Relaxed structures: Hg2CrGe2

In Hg2CrGe2, every Hg atom was replaced by Zn or Cd. Each began in the structure of Hg2CrGe2, and the atoms and the lattice relaxed within its symmetry.

Cd2CrGe2 (Imm2), held on the lattice of Hg2CrGe2, spin-polarized, relaxed in PBEsol (GPAW):
{"group": "Imm2", "cell": {"a": 4.59, "b": 6.075, "c": 7.625}, "sites": [["Cd", "4d", 0, 0.2421, 0.6683], ["Cr", "2a", 0, 0, 0.0063], ["Ge", "4d", 0, 0.217, 0.3286]]}
